Relaxed structures: BeAg2SiTeSe3

In BeAg2SiTeSe3, every Ag atom was replaced by Na, K, Cu or Au. Each began in the structure of BeAg2SiTeSe3, and the atoms and the lattice relaxed within its symmetry.

BeAg2SiTeSe3 (P1), relaxed in PBEsol (GPAW):
8
Lattice="-2.9206 3.0642 5.3498 2.9095 -2.9055 5.2574 2.9212 2.9061 -5.2634" pbc="T T T"
Te 1.702 1.501 -1.234
Ag 5.721 -0.029 0.07
Se 1.483 4.196 1.316
Ag 2.839 0.044 2.56
Si 0.054 2.965 2.658
Se 1.24 1.514 4.012
Be 0.07 0.169 5.358
Se 1.448 -1.085 6.588

BeAu2SiTeSe3 (P1), held on the lattice of BeAg2SiTeSe3, relaxed in PBEsol (GPAW):
8
Lattice="-2.9208 3.0641 5.3498 2.9094 -2.9055 5.2574 2.9215 2.9062 -5.2635" pbc="T T T"
Te 1.889 1.537 -1.255
Se 1.384 4.21 1.14
Si 0.122 2.905 2.602
Au 2.634 -0.393 2.79
Se 1.392 1.526 4.021
Au 2.686 -2.517 5.097
Be 0.18 0.24 5.435
Se 1.347 -1.141 6.763
